Relaxed structures: Ba4Ta2O9

In Ba4Ta2O9, one Ba atom in 8 (site 3 of 3) was replaced by Sr or La. All runs used one cell of 30 atoms, in which the atoms and the lattice relaxed.

Ba4Ta2O9 (P63/m), relaxed in PBEsol (Quantum ESPRESSO):
{"group": "P6_3/m", "cell": {"a": 6.063, "c": 16.505}, "sites": [["Ba", "2a", 0, 0, 0.25], ["Ba", "2b", 0, 0, 0], ["Ba", "4f", "1/3", "2/3", 0.1347], ["O", "6h", 0.0448, 0.5728, 0.75], ["O", "12i", 0.1058, 0.354, 0.6086], ["Ta", "4f", "1/3", "2/3", 0.6599]]}

Sr substituting for Ba (site 3 of 3) in Ba4Ta2O9 (P63/m), 1 in 8, relaxed in PBEsol (Quantum ESPRESSO):
{"group": "P-3", "cell": {"a": 6.064, "c": 15.92}, "sites": [["Ba", "1b", 0, 0, 0.5], ["Ba", "2c", 0, 0, 0.2426], ["Ba", "2d", "1/3", "2/3", 0.1104], ["Ba", "2d", "1/3", "2/3", 0.3566], ["O", "6g", 0.0449, 0.5728, 0.7599], ["O", "6g", 0.1063, 0.3531, 0.6134], ["O", "6g", 0.1102, 0.3549, 0.9066], ["Sr", "1a", 0, 0, 0], ["Ta", "2d", "1/3", "2/3", 0.666], ["Ta", "2d", "1/3", "2/3", 0.8517]]}

La substituting for Ba (site 3 of 3) in Ba4Ta2O9 (P63/m), 1 in 8, spin-polarized, relaxed in PBEsol (Quantum ESPRESSO):
{"group": "P-3", "cell": {"a": 6.068, "c": 15.85}, "sites": [["Ba", "1b", 0, 0, 0.5], ["Ba", "2c", 0, 0, 0.246], ["Ba", "2d", "1/3", "2/3", 0.1112], ["Ba", "2d", "1/3", "2/3", 0.3577], ["La", "1a", 0, 0, 0], ["O", "6g", 0.0374, 0.5659, 0.7621], ["O", "6g", 0.1105, 0.3519, 0.6149], ["O", "6g", 0.1174, 0.3537, 0.91], ["Ta", "2d", "1/3", "2/3", 0.6685], ["Ta", "2d", "1/3", "2/3", 0.8497]]}
